Relaxed structures: InGaS2

Sheets with different numbers of (0001) layers were taken from layered InGaS2, stacked as in the bulk. Each sheet stands free in vacuum, and its atoms and in-plane lattice relaxed.

A sheet of InGaS2 (P63mc), 1 layer, relaxed in PBE+D3(BJ) (VASP):
4
Lattice="3.7208 0 0 -1.8604 3.2223 0 0 0 17.9326" pbc="T T F"
S 1.86 1.074 6.488
Ga 0 2.148 7.529
In 0 2.148 10.158
S 1.86 1.074 11.438

A sheet of InGaS2 (P63mc), 3 layers, relaxed in PBE+D3(BJ) (VASP):
12
Lattice="3.7223 0 0 -1.8612 3.2236 0 0 0 33.8049" pbc="T T F"
S 1.861 1.075 6.494
Ga 0 2.149 7.534
In 0 2.149 10.161
S 1.861 1.075 11.434
S 0 2.149 14.435
Ga 1.861 1.075 15.468
In 1.861 1.075 18.093
S 0 2.149 19.366
S 1.861 1.075 22.364
Ga 0 2.149 23.398
In 0 2.149 26.024
S 1.861 1.075 27.303
